Relaxed structures: Zn2SnSiAs4

In Zn2SnSiAs4, every Zn atom was replaced by Mg, Hg or Pb. Each began in the structure of Zn2SnSiAs4, and the atoms and the lattice relaxed within its symmetry.

Zn2SnSiAs4 (I-42m), relaxed in r2SCAN (VASP):
{"group": "I-42m", "cell": {"a": 5.703, "c": 11.429}, "sites": [["As", "8i", 0.2297, 0.2297, 0.6303], ["Si", "2b", 0, 0, 0.5], ["Sn", "2a", 0, 0, 0], ["Zn", "4d", 0, 0.5, 0.25]]}

Zn2SnSiAs4 (I-42m), relaxed in PBEsol (GPAW):
{"group": "I-42m", "cell": {"a": 5.695, "c": 11.377}, "sites": [["As", "8i", 0.2302, 0.2302, 0.6316], ["Si", "2b", 0, 0, 0.5], ["Sn", "2a", 0, 0, 0], ["Zn", "4d", 0, 0.5, 0.25]]}

Mg2SnSiAs4 (I-42m), relaxed in PBEsol (GPAW):
{"group": "I-42m", "cell": {"a": 5.759, "c": 12.187}, "sites": [["As", "8i", 0.2286, 0.2286, 0.6207], ["Mg", "4d", 0, 0.5, 0.25], ["Si", "2b", 0, 0, 0.5], ["Sn", "2a", 0, 0, 0]]}

Pb2SnSiAs4 (I-42m), unstable to distortion according to a learned potential, relaxed in PBEsol (GPAW):
{"group": "I-42m", "cell": {"a": 5.811, "c": 14.004}, "sites": [["As", "8i", 0.2278, 0.2278, 0.6057], ["Pb", "4d", 0, 0.5, 0.25], ["Si", "2b", 0, 0, 0.5], ["Sn", "2a", 0, 0, 0]]}
